Tetragonal La2TiZnTa2O2 from first principles

La2TiZnTa2O2 was derived from La2TiZnSb2O2 (P-4m2) by replacing Sb by Ta.

r2SCAN: meta-GGA DFT (our DFT code), gave the structure
HSE06: hybrid DFT (our DFT code), relaxed for itself
PBEsol: plane-wave DFT (our DFT code), relaxed for itself
SevenNet-l3i5: machine-learned potential, relaxed for itself

Computing times, on virtual CPUs of a shared AMD EPYC server
Method | k-points | One run
r2SCAN (our DFT code) | 10×10×4 | 83 s on 1 CPU
r2SCAN (VASP) | 10×10×4 | not given
PBEsol (our DFT code) | 10×10×4 | 57 s on 1 CPU
r2SCAN (our DFT code, second run) | 10×10×4 | 63 s on 1 CPU
HSE06 (our DFT code) | 8×8×3 | 68 s on 4 CPUs
SevenNet-l3i5 | n/a | under 1 s on 1 CPU
PBEsol+DMFT (w2dynamics) | 10×10×4 | not given
One run is the wall time to compute the 8-atom cell from scratch, at fixed geometry with those k-points, plus any analysis of its bands, orbitals and charges, which differs between methods. DMFT's k-points and times are for primitive cells, which can have fewer atoms, and one run covers its bands and all the iterations of its loop.

The cell's proportions changed by 30% as it relaxed. A machine-learned potential finds that this structure, once disturbed, distorts and gains at least 512 meV per atom. HSE06 tends to make a metal's bands too wide and its moments too large, so a GGA is often nearer to measurement. The density of states is a broadened average over interpolated bands, and can be 20% or more from the value at the Fermi level itself.

The crystal is tetragonal (P-4m2). Its primitive cell in POSCAR format:
La2TiZnTa2O2
1.0
3.8365 0 0
0 3.8365 0
0 0 11.5843
O Ti Zn Ta La
2 1 1 2 2
Direct
0.5 0.5 0.5
0 0 0.5
0 0 0
0.5 0.5 0
0 0.5 0.8328
0.5 0 0.1672
0 0.5 0.3853
0.5 0 0.6147

Property | Method and value
Formation energy (eV/atom) | r2SCAN gives −0.734, HSE06 gives −0.613, PBEsol gives −0.664, SevenNet-l3i5 gives −0.697
Volume per atom (Å³) | r2SCAN gives 21.31, HSE06 gives 21.38, PBEsol gives 20.43, SevenNet-l3i5 gives 22.51
Density of states at E_F (states/eV per atom) | r2SCAN gives 1.27, HSE06 gives 0.87, PBEsol gives 1.36
Highest phonon at Γ (cm⁻¹) | HSE06 gives 513, PBEsol gives 500, SevenNet-l3i5 gives 421

It has no band gap in r2SCAN, and the states at the Fermi level are mainly Ta d. It has none in HSE06 either. GAM in the program VASP disagrees on the formation energy, giving −0.225 eV/atom. Dynamical mean-field theory (PBEsol+DMFT in w2dynamics; U = 4.6 eV and J = 0.57 eV on Ti d; a static U of 8 eV on O p; no 4f states) describes the paramagnet at 600 K. Such results depend on U and J, and some true Mott insulators stay metals. The paramagnet is a Fermi liquid. It has a mass enhancement of 1.1 and no large unscreened d moment.

At 0 K, PBEsol finds it unstable against strain.